Relaxed structures: CrOCl

In a sheet of CrOCl, every Cr atom was replaced by Fe, Ni or In. Each began in the structure of CrOCl, and the atoms and the in-plane lattice relaxed within its symmetry.

A sheet of FeOCl, spin-polarized, not the ground state, relaxed in PBE (SIESTA):
6
Lattice="3.3228 0 0 0 3.8458 0 0 0 18.0036" pbc="T T F"
Cl 0 1.923 6.365
Fe 1.661 1.923 8.094
O 1.661 0 8.584
O 0 1.923 9.419
Fe 0 0 9.91
Cl 1.661 0 11.638

A sheet of NiOCl, spin-polarized, relaxed in PBEsol (VASP):
6
Lattice="3.0613 0 0 0 3.7465 0 0 0 17.9643" pbc="T T F"
Cl 0 1.873 6.549
Ni 1.531 1.873 8.137
O 1.531 0 8.579
O 0 1.873 9.386
Ni 0 0 9.827
Cl 1.531 0 11.415

A sheet of NiOCl, spin-polarized, relaxed in PBE (SIESTA) (doubtful):
6
Lattice="3.1398 0 0 0 3.7783 0 0 0 17.9643" pbc="T T F"
Cl 0 1.889 6.496
Ni 1.57 1.889 8.125
O 1.57 0 8.574
O 0 1.889 9.391
Ni 0 0 9.839
Cl 1.57 0 11.468

A sheet of InOCl, relaxed in PBE (SIESTA):
6
Lattice="3.5949 0 0 0 4.1848 0 0 0 18.8087" pbc="T T F"
Cl 0 2.092 6.536
In 1.797 2.092 8.38
O 1.797 0 9.046
O 0 2.092 9.762
In 0 0 10.429
Cl 1.797 0 12.273

A sheet of NiOCl, held on the lattice of CrOCl, spin-polarized, relaxed in PBEsol (VASP):
6
Lattice="3.1591 0 0 0 3.8356 0 0 0 18.0736" pbc="T T F"
Cl 0 1.918 6.67
Ni 1.58 1.918 8.22
O 1.58 0 8.642
O 0 1.918 9.432
Ni 0 0 9.853
Cl 1.58 0 11.403

A sheet of NiOCl, held on the lattice of CrOCl, spin-polarized, relaxed in PBE (SIESTA) (doubtful):
6
Lattice="3.2103 0 0 0 3.8733 0 0 0 18.0736" pbc="T T F"
Cl 0 1.937 6.605
Ni 1.605 1.937 8.207
O 1.605 0 8.635
O 0 1.937 9.438
Ni 0 0 9.866
Cl 1.605 0 11.469
